Crystal record: Ti4AuN3 (P63/mmc)

The starting structure is a calculated one from the Open Quantum Materials Database.

How was it computed?
We optimised the atoms and lattice with plane-wave r2SCAN in our DFT code, keeping the symmetry. For comparison we relaxed it with PBEsol (our DFT code), the machine-learned potential PET-OMat-S and the hybrid HSE12s (our DFT code).

Computing times, on virtual CPUs of a shared AMD EPYC server
Method | k-points | One run
r2SCAN (our DFT code) | 13×13×2 | 90 s on 1 CPU
r2SCAN (VASP) | 13×13×2 | not given
PBEsol (our DFT code) | 13×13×2 | 55 s on 1 CPU
MS-PBEl (VASP) | 13×13×2 | not given
r2SCAN+SOC (our DFT code) | 13×13×2 | 1.9 min on 2 CPUs
HSE12s (our DFT code) | 12×12×2 | 35 s on 12 CPUs
HSE06 (our DFT code) | 12×12×2 | 33 s on 12 CPUs
PET-OMat-S | n/a | under 1 s on 1 CPU
One run is the wall time to compute the 16-atom cell from scratch, at fixed geometry with those k-points, plus any analysis of its bands, orbitals and charges, which differs between methods.

HSE12s tends to make a metal's bands too wide and its moments too large, so a GGA is often nearer to measurement. HSE12s is a refit of the screened hybrid HSE06, with more exact exchange of half the range. The density of states is a broadened average over interpolated bands, and can be 20% or more from the value at the Fermi level itself.

Where are the atoms?
The crystal is hexagonal (P63/mmc). Its primitive cell in POSCAR format:
Ti4AuN3
1.0
2.9997 0 0
-1.4998 2.5978 0
0 0 23.3743
N Ti Au
6 8 2
Direct
0 0 0
0 0 0.5
0.3333 0.6667 0.6052
0.6667 0.3333 0.3948
0.6667 0.3333 0.1052
0.3333 0.6667 0.8948
0 0 0.1532
0 0 0.8468
0 0 0.6532
0 0 0.3468
0.3333 0.6667 0.0534
0.6667 0.3333 0.9466
0.6667 0.3333 0.5534
0.3333 0.6667 0.4466
0.3333 0.6667 0.25
0.6667 0.3333 0.75

What does the calculation predict?
Property | Method and value
Formation energy (eV/atom) | r2SCAN gives −1.595, PBEsol gives −1.590, PET-OMat-S gives −1.472
Bulk modulus (GPa) | PBEsol gives 235, PET-OMat-S gives 205
Density of states within 0.4 eV of E_F (states/eV per atom) | r2SCAN gives 0.43, PBEsol gives 0.44, HSE12s gives 0.31
Shear modulus (GPa) | PBEsol gives 120, PET-OMat-S gives 103

What is known of its stability?
At 0 K, PBEsol finds no imaginary vibration at the zone centre.